Tetragonal RuCoPtRh from first principles

RuCoPtRh was derived from RuCoPtNi (P4mm; itself made from NiPt by substitution) by replacing Ni by Rh.

The geometry is from PBEsol (our DFT code, 420 eV cutoff) under symmetry constraints. Single-point runs followed with r2SCAN+rVV10 (VASP). Values from the machine-learned potential SevenNet-0 follow a separate relaxation.

Computing times, on virtual CPUs of a shared Intel Xeon (Granite Rapids) server
Method | k-points | One run
PBEsol (our DFT code) | 13×13×5 | 2.1 min on 1 CPU
r2SCAN+rVV10 (VASP) | 13×13×5 | not given
SevenNet-0 | n/a | under 1 s on 1 CPU
One run is the wall time to compute the 4-atom cell from scratch, at fixed geometry with those k-points, plus any analysis of its bands, orbitals and charges, which differs between methods.

The density of states is a broadened average over interpolated bands, and can be 20% or more from the value at the Fermi level itself. The Fermi velocity is from interpolated bands, which at times puts it 10 to 20% too low. The spins were started parallel, and another order may lie lower.

Tetragonal, P4mm (No. 99), with a = 2.664 Å, c = 7.372 Å
Co 1b (1/2, 1/2, 0.259)
Rh 1b (1/2, 1/2, 0.739)
Ru 1a (0, 0, 0.489)
Pt 1a (0, 0, 0.013)

Formation energy (eV/atom): PBEsol gives 0.017, SevenNet-0 gives 0.066
Spin moment per atom (μB): PBEsol gives 0.38, r2SCAN+rVV10 gives 0.51
Volume per atom (Å³): PBEsol gives 13.08, SevenNet-0 gives 14.25
Bulk modulus (GPa): SevenNet-0 gives 149
Density of states at E_F (states/eV per atom): PBEsol gives 1.20, r2SCAN+rVV10 gives 0.97
Mean Fermi velocity (10⁵ m/s): PBEsol gives 3.6, r2SCAN+rVV10 gives 4.0

It has no band gap in PBEsol, and the states at the Fermi level are mainly Co d, Rh d and Ru d. With 18×18×7 k-points in place of 13×13×5, PBEsol gives a spin moment per atom of 0.33 μB.

At 0 K, SevenNet-0 finds no imaginary vibration in a supercell of 64 atoms.